Relaxed structures: Ta2Si

Films of Ta2Si with (101) faces were cut to different thicknesses. Each has the bulk's composition, and bare surfaces. The in-plane lattice was held at the bulk's, and all atoms relaxed.

The (101) surface of Ta2Si (I4/mcm), 3.9 Å film, relaxed in LDA (Quantum ESPRESSO):
6
Lattice="4.9819 0.0003 0 -1.2583 4.8204 0 0 0 15.6095" pbc="T T F"
Si -0.542 4.342 6.625
Ta 1.976 3.569 6.71
Ta 4.35 1.684 7.375
Ta 1.891 1.193 8.234
Ta 3.007 4.128 8.9
Si 0.542 3.355 8.984

The (101) surface of Ta2Si (I4/mcm), 5.8 Å film, relaxed in LDA (Quantum ESPRESSO):
9
Lattice="4.9819 0.0003 0 -1.2583 4.8204 0 0 0 17.5445" pbc="T T F"
Ta 1.99 3.521 6.711
Si -0.558 4.324 6.691
Ta 4.327 1.736 7.275
Ta 1.924 1.141 8.416
Si 0.622 3.352 8.772
Ta 3.135 4.054 9.129
Ta 4.362 1.708 10.27
Ta 0.439 4.719 10.834
Si 1.86 2.456 10.853

The (101) surface of Ta2Si (I4/mcm), 7.7 Å film, relaxed in LDA (Quantum ESPRESSO):
12
Lattice="4.9819 0.0003 0 -1.2583 4.8204 0 0 0 19.4795" pbc="T T F"
Si -0.574 4.339 6.649
Ta 1.972 3.588 6.731
Ta 4.337 1.745 7.244
Ta 1.93 1.11 8.384
Si 0.595 3.354 8.814
Ta 3.115 4.054 9.079
Ta 4.385 1.698 10.4
Si 1.923 2.398 10.665
Ta 0.588 4.642 11.095
Ta 3.163 4.007 12.236
Ta 0.546 2.164 12.748
Si 3.092 1.413 12.83

The (101) surface of Ta2Si (I4/mcm), 9.7 Å film, relaxed in LDA (Quantum ESPRESSO):
15
Lattice="4.9819 0.0003 0 -1.2583 4.8204 0 0 0 21.4145" pbc="T T F"
Si -0.562 4.332 6.649
Ta 1.985 3.595 6.73
Ta 4.344 1.736 7.243
Ta 1.951 1.103 8.388
Si 0.601 3.341 8.791
Ta 3.125 4.034 9.088
Ta 4.371 1.689 10.371
Si 1.884 2.384 10.707
Ta 0.582 4.615 11.043
Ta 3.166 4.002 12.327
Si 3.133 1.385 12.623
Ta 0.627 2.126 13.026
Ta 0.635 4.601 14.171
Ta 3.03 2.789 14.685
Si 4.386 0.51 14.765
